Computed properties of AlGa3S4Se2 (Cm)

This crystal was modelled from Ga2S2Se (I41md) by replacing 25% of the Ga by Al in an ordered pattern.

We optimised the atoms and lattice with plane-wave r2SCAN in VASP, keeping the symmetry. We then ran the hybrid HSE06 (VASP) on the result. For comparison we relaxed it with PBEsol (GPAW).

Computing times, on virtual CPUs of a shared Intel Xeon server
Method | k-points | One run
r2SCAN (VASP) | 5×5×5 | not given
PBEsol (GPAW) | 5×5×5 | 3.6 min on 2 CPUs
r2SCAN-L (VASP) | 5×5×5 | not given
DSH (VASP) | 3×3×3 | not given
HSE06 (VASP) | 3×3×3 | not given
One run is the wall time to compute the 10-atom cell from scratch, at fixed geometry with those k-points, plus any analysis of its bands, orbitals and charges, which differs between methods. One run of DSH (VASP) leaves out the run for its permittivity.

The formation energy's elemental references include the S8 molecule.

The crystal is monoclinic (Cm). Its primitive cell in POSCAR format:
AlGa3S4Se2
1.0
-3.4501 3.4278 5.2211
3.4501 -3.4427 5.2309
3.4501 3.4427 -5.2309
S Al Ga Se
4 1 3 2
Direct
0.4704 0.2159 0.2545
0.9692 0.2134 0.2468
0.9674 0.2194 0.748
0.9692 0.7225 0.7558
0.2235 0.0003 0.2232
0.7502 0.0201 0.2717
0.771 0.0007 0.7703
0.7502 0.4785 0.7301
0.6155 0.6127 0.0028
0.363 0.8662 0.4968

Al has 3 S at 2.26 to 2.30 and 1 Se at 2.35 Å; Ga has 3 S at 2.29 to 2.35 and 1 Se at 2.34 to 2.35 Å.

Band gap (eV): r2SCAN gives 2.94, HSE06 gives 3.57, PBEsol gives 2.32
Formation energy (eV/atom): r2SCAN gives −0.880, PBEsol gives −0.727
Volume per atom (Å³): r2SCAN gives 24.78, PBEsol gives 24.49
Bulk modulus (GPa): r2SCAN gives 32, PBEsol gives 28
Harmonic-mean hole mass (m_e): PBEsol gives 0.67
Shear modulus (GPa): r2SCAN gives 22, PBEsol gives 19

In r2SCAN the gap is nearly direct; the valence edge is mainly S p and Se p; the conduction edge is mainly Ga s and S p.

At 0 K, PBEsol finds no imaginary vibration at the zone centre.